Computed properties of ReNb3S4Se4 (P3m1)

ReNb3S4Se4 was built from TaW3S4Se4 (P3m1; itself made from WS2 by substitution) by replacing W by Nb, then replacing Ta by Re.

How was it computed?
We optimised the atoms and lattice with plane-wave PBE+D3(BJ) in VASP, keeping the symmetry.

Computing times, on virtual CPUs of a shared server
Method | k-points | One run
PBE+D3(BJ) (VASP) | 11×11×1 | not given
r2SCAN (GPAW) | 11×11×1 | 5.5 min on 4 CPUs
One run is the wall time to compute the 12-atom cell from scratch, at fixed geometry with those k-points, plus any analysis of its bands, orbitals and charges, which differs between methods.

A machine-learned potential finds that this structure, once disturbed, distorts and gains at least 10 meV per atom. The density of states is a broadened average over interpolated bands, and can be 20% or more from the value at the Fermi level itself. The formation energy's elemental references include the S8 molecule.

Where are the atoms?
data_ReNb3S4Se4
_symmetry_space_group_name_H-M 'P3m1'
_symmetry_Int_Tables_number 156
_cell_length_a 3.339
_cell_length_b 3.339
_cell_length_c 24.199
_cell_angle_alpha 90
_cell_angle_beta 90
_cell_angle_gamma 120
loop_
_atom_site_label
_atom_site_fract_x
_atom_site_fract_y
_atom_site_fract_z
S1 0.6667 0.3333 0.0604
S2 0.6667 0.3333 0.5619
S3 0.3333 0.6667 0.945
S4 0.6667 0.3333 0.69
Se1 0.3333 0.6667 0.302
Se2 0.3333 0.6667 0.4434
Se3 0.6667 0.3333 0.187
Se4 0.3333 0.6667 0.8102
Re1 0.3333 0.6667 0.1192
Nb1 0.6667 0.3333 0.3732
Nb2 0.3333 0.6667 0.6261
Nb3 0.6667 0.3333 0.8817

What does the calculation predict?
Property | PBE+D3(BJ)
Formation energy (eV/atom) | −0.820
Volume per atom (Å³) | 19.47
Density of states within 0.4 eV of E_F (states/eV per atom) | 0.70

It has no band gap in PBE+D3(BJ), and the states at the Fermi level are mainly Nb d and Re d. The tight-binding model GFN1-xTB disagrees on the volume per atom, giving 16.96 Å³.